Monoclinic PbSi5C5Sn from first principles

This crystal was built from GeSi5C5Sn (Pm; itself made from SiC by substitution) by replacing Ge by Pb.

Structure relaxed by PBEsol in the program VASP. Relaxed separately: the machine-learned potential SevenNet-l3i5.

Computing times, on virtual CPUs of a shared server
Method | k-points | One run
PBEsol (VASP) | 5×10×4 | not given
MS2 (GPAW) | 5×10×4 | 9.9 min on 8 CPUs
SevenNet-l3i5 | n/a | 1.4 s on 1 CPU
One run is the wall time to compute the 12-atom cell from scratch, at fixed geometry with those k-points, plus any analysis of its bands, orbitals and charges, which differs between methods.

An atom moved by 1.9 Å as the cell relaxed, so its bonds may not be those that it was built with. The cell's proportions changed by 36% as it relaxed. A machine-learned potential finds that this structure, once disturbed, distorts and gains at least 21 meV per atom. The density of states is a broadened average over interpolated bands, and can be 20% or more from the value at the Fermi level itself. The formation energy's elemental references include diamond-cubic C.

The crystal is monoclinic (Pm). Its primitive cell in POSCAR format:
PbSi5C5Sn
1.0
0 5.3359 0.0585
3.1218 0 0
0 -0.1655 -10.3811
C Si Pb Sn
5 5 1 1
Direct
0.2995 0 0.8889
0.6743 0 0.6279
0.8209 0.5 0.383
0.3231 0 0.3949
0.1702 0.5 0.6325
0.9899 0 0.3328
0.8315 0.5 0.5717
0.3375 0 0.5763
0.4776 0.5 0.3291
0.1867 0.5 0.813
0.1757 0.5 0.101
0.7131 0 0.8487

Formation energy (eV/atom): PBEsol gives 0.209, SevenNet-l3i5 gives 0.203
Volume per atom (Å³): PBEsol gives 14.41, SevenNet-l3i5 gives 14.75
Density of states within 0.4 eV of E_F (states/eV per atom): PBEsol gives 0.18

It has no band gap in PBEsol.

At 0 K, SevenNet-l3i5 finds it unstable, with imaginary vibration at the zone centre (down to 34i cm⁻¹). In PBEsol it is unstable against its elements.